Computed properties of RuNi2Si4 (R-3m)

This crystal was derived from PtNi2Si4 (R-3m) by replacing Pt by Ru.

Method
The geometry is from r2SCAN (our DFT code, 500 eV cutoff) under symmetry constraints. Values from PBEsol (our DFT code) and the machine-learned potential MACE-MPA-0 follow a separate relaxation.

Computing times, on virtual CPUs of a shared AMD EPYC server
Method | k-points | One run
r2SCAN (our DFT code) | 12×12×12 | 79 s on 1 CPU
PBEsol (our DFT code) | 12×12×12 | 53 s on 1 CPU
SCAN+rVV10 (VASP) | 12×12×12 | not given
r2SCAN (our DFT code, second run) | 12×12×12 | 36 s on 1 CPU
MACE-MPA-0 | n/a | under 1 s on 1 CPU
One run is the wall time to compute the 7-atom cell from scratch, at fixed geometry with those k-points, plus any analysis of its bands, orbitals and charges, which differs between methods.

A machine-learned potential finds that this structure, once disturbed, distorts and gains at least 29 meV per atom. The properties listed below are for a state with no moment on Ni. The density of states is a broadened average over interpolated bands, and can be 20% or more from the value at the Fermi level itself.

Properties
Property | r2SCAN | PBEsol | MACE-MPA-0
Formation energy (eV/atom) | −0.342 | −0.425 | −0.366
Volume per atom (Å³) | 13.30 | 13.24 | 13.55
Bulk modulus (GPa) | 181 | 180 | n/a
Density of states at E_F (states/eV per atom) | 0.42 | 0.47 | n/a
Shear modulus (GPa) | 56 | n/a | n/a
Highest phonon at Γ (cm⁻¹) | n/a | 401 | 361

It has no band gap in r2SCAN, and the states at the Fermi level are mainly Ru d and Si p.

Stability
At 0 K, PBEsol finds no imaginary vibration at the zone centre, though MACE-MPA-0 finds almost no stiffness against one strain.

Structure
The crystal is trigonal (R-3m). Its primitive cell in extended XYZ format, in Å:
7
Lattice="1.7895 3.0996 0 -1.7895 3.0996 0 0 -2.0664 8.3953" pbc="T T T"
Si 0 0 4.899
Si 0 4.133 3.496
Si 0 2.066 1.4
Si 0 2.066 6.996
Ni 0 0 2.576
Ni 0 4.133 5.819
Ru 0 0 0